Y3AuCu2 (P4/mmm)

Y3AuCu2 was derived from Y3PdCu2 (P4/mmm) by replacing Pd by Au.

How was it computed?
Our DFT code relaxed the cell in r2SCAN, with our DFT code's soft PAW datasets, plane waves to 500 eV, Gaussian smearing of 0.1 eV. A copy was also relaxed with the hybrid HSE06 (our DFT code).

Computing times, on virtual CPUs of a shared AMD EPYC server
Method | k-points | One run
r2SCAN (our DFT code) | 10×10×4 | 54 s on 1 CPU
mBEEF (VASP) | 10×10×4 | not given
r2SCAN+D3(BJ)+SOC (our DFT code) | 10×10×4 | 54 s on 2 CPUs
HSE06 (our DFT code) | 8×8×3 | 39 s on 4 CPUs
HSE12 (our DFT code) | 8×8×3 | 41 s on 4 CPUs
One run is the wall time to compute the 6-atom cell from scratch, at fixed geometry with those k-points, plus any analysis of its bands, orbitals and charges, which differs between methods.

The plasma energy is the unscreened one, from the bands' slopes on the Fermi surface, which was sampled on a fine grid of its own, and not on the k-mesh. It is not the plasmon's energy, which is shifted by transitions between bands. Among metals that have been measured, Drude fits to optical data mostly come within 10% of such values for simple and noble metals. They are up to about 40% lower for transition metals and their compounds, and lower still for strongly correlated ones. The mean over directions is a root mean square. Spin-orbit coupling can matter with Au: in tests on metals with 5d elements, it lowered the plasma energy by 5% typically and 17% at most. The resistivity is only the part that phonons cause in a perfect, ordered crystal, by the Boltzmann equation with harmonic phonons and no thermal expansion. In tests, half of 74 compounds measured 1.1 to 2 times r2SCAN's value, or 1.2 to 2.1 times PBEsol's, in part from their defects. A quarter measured more, carbides often several times as much, and a few about a third less than was computed. Spin-orbit coupling is left out, and can matter with Au: in tests with Ta, W, Re, Ir and Pt, leaving it out put the resistivity 4 to 36% low. The mean over directions is the inverse of the mean conductivity, and is near a polycrystal's value. HSE06 tends to make a metal's bands too wide and its moments too large, so a GGA is often nearer to measurement.

What does the calculation predict?
Formation energy (eV/atom): r2SCAN gives −0.472, HSE06 gives −0.476
Volume per atom (Å³): r2SCAN gives 21.57, HSE06 gives 21.99
Resistivity from phonons at 300 K (mean over directions), in μΩ cm: r2SCAN gives 25.7
Drude plasma energy (mean over directions), in eV: r2SCAN gives 5.00

It has no band gap in r2SCAN. It has none in HSE06 or HSE12 either.

What is known of its stability?
At 0 K, r2SCAN finds no imaginary vibration in a supercell of 192 atoms.

Where are the atoms?
data_Y3AuCu2
_symmetry_space_group_name_H-M 'P4/mmm'
_symmetry_Int_Tables_number 123
_cell_length_a 3.515
_cell_length_b 3.515
_cell_length_c 10.478
_cell_angle_alpha 90
_cell_angle_beta 90
_cell_angle_gamma 90
loop_
_atom_site_label
_atom_site_fract_x
_atom_site_fract_y
_atom_site_fract_z
Cu1 0.5 0.5 0.1618
Y1 0 0 0
Y2 0 0 0.3259
Au1 0.5 0.5 0.5